Relaxed structures: HfMo3N4

Biaxial strain was applied to HfMo3N4 in the (0001) plane. Positive strain is tensile. The atoms and the rest of the lattice relaxed, so that the only stress is the imposed one.

HfMo3N4 (P-3m1), unstable to distortion according to a learned potential, relaxed in PBE (VASP):
{"group": "P-3m1", "cell": {"a": 2.908, "c": 11.489}, "sites": [["Hf", "1b", 0, 0, 0.5], ["Mo", "1a", 0, 0, 0], ["Mo", "2c", 0, 0, 0.2454], ["N", "2d", "1/3", "2/3", 0.3682], ["N", "2d", "1/3", "2/3", 0.8781]]}

HfMo3N4 (P-3m1), -1.5% biaxial strain in the (0001) plane, relaxed in PBE (VASP):
{"group": "P-3m1", "cell": {"a": 2.864, "c": 11.581}, "sites": [["Hf", "1b", 0, 0, 0.5], ["Mo", "1a", 0, 0, 0], ["Mo", "2c", 0, 0, 0.2458], ["N", "2d", "1/3", "2/3", 0.3674], ["N", "2d", "1/3", "2/3", 0.8781]]}

HfMo3N4 (P-3m1), -3% biaxial strain in the (0001) plane, relaxed in PBE (VASP):
{"group": "P-3m1", "cell": {"a": 2.821, "c": 11.682}, "sites": [["Hf", "1b", 0, 0, 0.5], ["Mo", "1a", 0, 0, 0], ["Mo", "2c", 0, 0, 0.2463], ["N", "2d", "1/3", "2/3", 0.367], ["N", "2d", "1/3", "2/3", 0.8779]]}

HfMo3N4 (P-3m1), -4.5% biaxial strain in the (0001) plane, relaxed in PBE (VASP):
{"group": "P-3m1", "cell": {"a": 2.777, "c": 11.783}, "sites": [["Hf", "1b", 0, 0, 0.5], ["Mo", "1a", 0, 0, 0], ["Mo", "2c", 0, 0, 0.2468], ["N", "2d", "1/3", "2/3", 0.3668], ["N", "2d", "1/3", "2/3", 0.8777]]}

HfMo3N4 (P-3m1), -4.5% biaxial strain in the (0001) plane, other dimensions held, relaxed in PBE (VASP):
{"group": "P-3m1", "cell": {"a": 2.777, "c": 11.489}, "sites": [["Hf", "1b", 0, 0, 0.5], ["Mo", "1a", 0, 0, 0], ["Mo", "2c", 0, 0, 0.2464], ["N", "2d", "1/3", "2/3", 0.3673], ["N", "2d", "1/3", "2/3", 0.8777]]}
